Relaxed structures: ZrSi3C4

In ZrSi3C4, every Zr atom was replaced by Ti, V or Hf. Each began in the structure of ZrSi3C4, and the atoms and the lattice relaxed within its symmetry.

ZrSi3C4 (P3m1), unstable to distortion according to a learned potential, relaxed in PBE (GPAW):
{"group": "P3m1", "cell": {"a": 3.197, "c": 10.773}, "sites": [["C", "1a", 0, 0, 0.5274], ["C", "1a", 0, 0, 0.9932], ["C", "1b", "1/3", "2/3", 0.2259], ["C", "1c", "2/3", "1/3", 0.7587], ["Si", "1a", 0, 0, 0.1721], ["Si", "1a", 0, 0, 0.7026], ["Si", "1c", "2/3", "1/3", 0.9371], ["Zr", "1b", "1/3", "2/3", 0.435]]}

ZrSi3C4 (P3m1), unstable to distortion according to a learned potential, relaxed in r2SCAN (our DFT code):
{"group": "P3m1", "cell": {"a": 3.18, "c": 10.725}, "sites": [["C", "1a", 0, 0, 0.5284], ["C", "1a", 0, 0, 0.993], ["C", "1b", "1/3", "2/3", 0.2251], ["C", "1c", "2/3", "1/3", 0.759], ["Si", "1a", 0, 0, 0.1713], ["Si", "1a", 0, 0, 0.703], ["Si", "1c", "2/3", "1/3", 0.9369], ["Zr", "1b", "1/3", "2/3", 0.4352]]}

ZrSi3C4 (P3m1), unstable to distortion according to a learned potential, relaxed in PBEsol (SIESTA):
{"group": "P3m1", "cell": {"a": 3.184, "c": 10.738}, "sites": [["C", "1a", 0, 0, 0.5271], ["C", "1a", 0, 0, 0.9934], ["C", "1b", "1/3", "2/3", 0.2264], ["C", "1c", "2/3", "1/3", 0.7587], ["Si", "1a", 0, 0, 0.1723], ["Si", "1a", 0, 0, 0.7026], ["Si", "1c", "2/3", "1/3", 0.9372], ["Zr", "1b", "1/3", "2/3", 0.4343]]}

TiSi3C4 (P3m1), relaxed in PBE (GPAW):
{"group": "P3m1", "cell": {"a": 3.146, "c": 10.463}, "sites": [["C", "1a", 0, 0, 0.5145], ["C", "1a", 0, 0, 0.9968], ["C", "1b", "1/3", "2/3", 0.2367], ["C", "1c", "2/3", "1/3", 0.7546], ["Si", "1a", 0, 0, 0.1805], ["Si", "1a", 0, 0, 0.6954], ["Si", "1c", "2/3", "1/3", 0.9379], ["Ti", "1b", "1/3", "2/3", 0.4357]]}

VSi3C4 (P3m1), spin-polarized, relaxed in PBE (GPAW):
{"group": "P3m1", "cell": {"a": 3.107, "c": 10.397}, "sites": [["C", "1a", 0, 0, 0.5103], ["C", "1a", 0, 0, 0.998], ["C", "1b", "1/3", "2/3", 0.2408], ["C", "1c", "2/3", "1/3", 0.7536], ["Si", "1a", 0, 0, 0.1829], ["Si", "1a", 0, 0, 0.6936], ["Si", "1c", "2/3", "1/3", 0.938], ["V", "1b", "1/3", "2/3", 0.4349]]}

VSi3C4 (P3m1), spin-polarized, relaxed in r2SCAN (our DFT code):
{"group": "P3m1", "cell": {"a": 3.087, "c": 10.33}, "sites": [["C", "1a", 0, 0, 0.5106], ["C", "1a", 0, 0, 0.9979], ["C", "1b", "1/3", "2/3", 0.2402], ["C", "1c", "2/3", "1/3", 0.7537], ["Si", "1a", 0, 0, 0.1826], ["Si", "1a", 0, 0, 0.6938], ["Si", "1c", "2/3", "1/3", 0.938], ["V", "1b", "1/3", "2/3", 0.4352]]}

HfSi3C4 (P3m1), unstable to distortion according to a learned potential, relaxed in PBE (GPAW) (doubtful):
{"group": "P3m1", "cell": {"a": 3.2, "c": 10.735}, "sites": [["C", "1a", 0, 0, 0.5261], ["C", "1a", 0, 0, 0.9935], ["C", "1b", "1/3", "2/3", 0.2272], ["C", "1c", "2/3", "1/3", 0.7582], ["Hf", "1b", "1/3", "2/3", 0.4353], ["Si", "1a", 0, 0, 0.1728], ["Si", "1a", 0, 0, 0.7017], ["Si", "1c", "2/3", "1/3", 0.9371]]}

HfSi3C4 (P3m1), unstable to distortion according to a learned potential, relaxed in r2SCAN (our DFT code):
{"group": "P3m1", "cell": {"a": 3.177, "c": 10.655}, "sites": [["C", "1a", 0, 0, 0.5256], ["C", "1a", 0, 0, 0.9937], ["C", "1b", "1/3", "2/3", 0.2275], ["C", "1c", "2/3", "1/3", 0.7581], ["Hf", "1b", "1/3", "2/3", 0.4358], ["Si", "1a", 0, 0, 0.1729], ["Si", "1a", 0, 0, 0.7015], ["Si", "1c", "2/3", "1/3", 0.937]]}

HfSi3C4 (P3m1), unstable to distortion according to a learned potential, relaxed in PBEsol (SIESTA):
{"group": "P3m1", "cell": {"a": 3.182, "c": 10.676}, "sites": [["C", "1a", 0, 0, 0.5247], ["C", "1a", 0, 0, 0.9939], ["C", "1b", "1/3", "2/3", 0.2285], ["C", "1c", "2/3", "1/3", 0.7578], ["Hf", "1b", "1/3", "2/3", 0.435], ["Si", "1a", 0, 0, 0.1736], ["Si", "1a", 0, 0, 0.7012], ["Si", "1c", "2/3", "1/3", 0.9373]]}

VSi3C4 (P3m1), held on the lattice of ZrSi3C4, spin-polarized, relaxed in PBE (GPAW):
{"group": "P3m1", "cell": {"a": 3.197, "c": 10.773}, "sites": [["C", "1a", 0, 0, 0.5107], ["C", "1a", 0, 0, 0.9975], ["C", "1b", "1/3", "2/3", 0.2405], ["C", "1c", "2/3", "1/3", 0.7536], ["Si", "1a", 0, 0, 0.1823], ["Si", "1a", 0, 0, 0.6938], ["Si", "1c", "2/3", "1/3", 0.9378], ["V", "1b", "1/3", "2/3", 0.4358]]}

VSi3C4 (P3m1), held on the lattice of ZrSi3C4, spin-polarized, relaxed in r2SCAN (our DFT code):
{"group": "P3m1", "cell": {"a": 3.18, "c": 10.725}, "sites": [["C", "1a", 0, 0, 0.5111], ["C", "1a", 0, 0, 0.9973], ["C", "1b", "1/3", "2/3", 0.2399], ["C", "1c", "2/3", "1/3", 0.7536], ["Si", "1a", 0, 0, 0.182], ["Si", "1a", 0, 0, 0.694], ["Si", "1c", "2/3", "1/3", 0.9378], ["V", "1b", "1/3", "2/3", 0.4362]]}
